Relaxed structures: Zr2Si2TeSe

The amount of S in Zr2Si2TeSe was varied, by putting it in place of one Se atom in cells of 48 and 24 atoms. In each cell the atoms and the lattice relaxed.

Zr2Si2TeSe (P4mm), relaxed in r2SCAN:
{"group": "P4mm", "cell": {"a": 3.631, "c": 9.512}, "sites": [["Se", "1b", 0.5, 0.5, 0.8957], ["Si", "2c", 0, 0.5, 0.233], ["Te", "1a", 0, 0, 0.6046], ["Zr", "1a", 0, 0, 0.0054], ["Zr", "1b", 0.5, 0.5, 0.4569]]}

Zr2Si2TeSe (P4mm), relaxed in HSE06:
{"group": "P4mm", "cell": {"a": 3.622, "c": 9.289}, "sites": [["Se", "1b", 0.5, 0.5, 0.8911], ["Si", "2c", 0, 0.5, 0.2329], ["Te", "1a", 0, 0, 0.6098], ["Zr", "1a", 0, 0, 0.0007], ["Zr", "1b", 0.5, 0.5, 0.4612]]}

S substituting for Se in Zr2Si2TeSe (P4mm), 12.5% S, relaxed in r2SCAN:
{"group": "I4mm", "cell": {"a": 10.25, "c": 19.056}, "sites": [["S", "2a", 0, 0, 0.4556], ["Se", "2a", 0, 0, 0.9477], ["Se", "4b", 0, 0.5, 0.448], ["Se", "8c", 0.2494, 0.2494, 0.4476], ["Si", "8c", 0.125, 0.125, 0.6168], ["Si", "8c", 0.1251, 0.1251, 0.1161], ["Si", "16e", 0.1248, 0.3749, 0.6161], ["Te", "8d", 0, 0.2494, 0.3024], ["Te", "8d", 0, 0.2502, 0.8021], ["Zr", "2a", 0, 0, 0.228], ["Zr", "2a", 0, 0, 0.7285], ["Zr", "4b", 0, 0.5, 0.2281], ["Zr", "8c", 0.25, 0.25, 0.2281], ["Zr", "8d", 0, 0.2466, 0.5025], ["Zr", "8d", 0, 0.2505, 0.0026]]}

S substituting for Se in Zr2Si2TeSe (P4mm), 12.5% S, relaxed in PBEsol:
{"group": "I4mm", "cell": {"a": 10.22, "c": 17.898}, "sites": [["S", "2a", 0, 0, 0.4487], ["Se", "2a", 0, 0, 0.9406], ["Se", "4b", 0, 0.5, 0.4409], ["Se", "8c", 0.2497, 0.2497, 0.4405], ["Si", "8c", 0.1249, 0.1249, 0.6169], ["Si", "8c", 0.1251, 0.1251, 0.116], ["Si", "16e", 0.1247, 0.3749, 0.6161], ["Te", "8d", 0, 0.2488, 0.3097], ["Te", "8d", 0, 0.2502, 0.8092], ["Zr", "2a", 0, 0, 0.2339], ["Zr", "2a", 0, 0, 0.7349], ["Zr", "4b", 0, 0.5, 0.2347], ["Zr", "8c", 0.25, 0.25, 0.2344], ["Zr", "8d", 0, 0.2463, 0.4961], ["Zr", "8d", 0, 0.2504, 0.9963]]}

S substituting for Se in Zr2Si2TeSe (P4mm), 12.5% S, relaxed in HSE06:
{"group": "I4mm", "cell": {"a": 10.235, "c": 18.475}, "sites": [["S", "2a", 0, 0, 0.4524], ["Se", "2a", 0, 0, 0.9445], ["Se", "4b", 0, 0.5, 0.4448], ["Se", "8c", 0.2496, 0.2496, 0.4444], ["Si", "8c", 0.125, 0.125, 0.6168], ["Si", "8c", 0.1251, 0.1251, 0.116], ["Si", "16e", 0.1248, 0.3749, 0.6161], ["Te", "8d", 0, 0.2492, 0.3061], ["Te", "8d", 0, 0.2502, 0.8056], ["Zr", "2a", 0, 0, 0.2308], ["Zr", "2a", 0, 0, 0.7315], ["Zr", "4b", 0, 0.5, 0.2312], ["Zr", "8c", 0.2499, 0.2499, 0.231], ["Zr", "8d", 0, 0.2465, 0.4994], ["Zr", "8d", 0, 0.2505, 0.9995]]}

S substituting for Se in Zr2Si2TeSe (P4mm), 25% S, relaxed in r2SCAN:
{"group": "I4mm", "cell": {"a": 7.245, "c": 18.862}, "sites": [["S", "2a", 0, 0, 0.7042], ["Se", "2a", 0, 0, 0.197], ["Se", "4b", 0, 0.5, 0.1961], ["Si", "8d", 0, 0.2499, 0.8666], ["Si", "8d", 0, 0.2501, 0.3656], ["Te", "8c", 0.2491, 0.2491, 0.5537], ["Zr", "2a", 0, 0, 0.4785], ["Zr", "2a", 0, 0, 0.9797], ["Zr", "4b", 0, 0.5, 0.4788], ["Zr", "8c", 0.2469, 0.2469, 0.751]]}

S substituting for Se in Zr2Si2TeSe (P4mm), 25% S, relaxed in PBEsol:
{"group": "I4mm", "cell": {"a": 7.217, "c": 17.835}, "sites": [["S", "2a", 0, 0, 0.6981], ["Se", "2a", 0, 0, 0.1906], ["Se", "4b", 0, 0.5, 0.1897], ["Si", "8d", 0, 0.2497, 0.8668], ["Si", "8d", 0, 0.2501, 0.3654], ["Te", "8c", 0.2484, 0.2484, 0.56], ["Zr", "2a", 0, 0, 0.4835], ["Zr", "2a", 0, 0, 0.986], ["Zr", "4b", 0, 0.5, 0.4845], ["Zr", "8c", 0.2464, 0.2464, 0.7454]]}

S substituting for Se in Zr2Si2TeSe (P4mm), 25% S, relaxed in HSE06:
{"group": "I4mm", "cell": {"a": 7.226, "c": 18.474}, "sites": [["S", "2a", 0, 0, 0.7024], ["Se", "2a", 0, 0, 0.1949], ["Se", "4b", 0, 0.5, 0.1942], ["Si", "8d", 0, 0.2498, 0.8666], ["Si", "8d", 0, 0.2501, 0.3655], ["Te", "8c", 0.2489, 0.2489, 0.5559], ["Zr", "2a", 0, 0, 0.4802], ["Zr", "2a", 0, 0, 0.9818], ["Zr", "4b", 0, 0.5, 0.4807], ["Zr", "8c", 0.2468, 0.2468, 0.749]]}
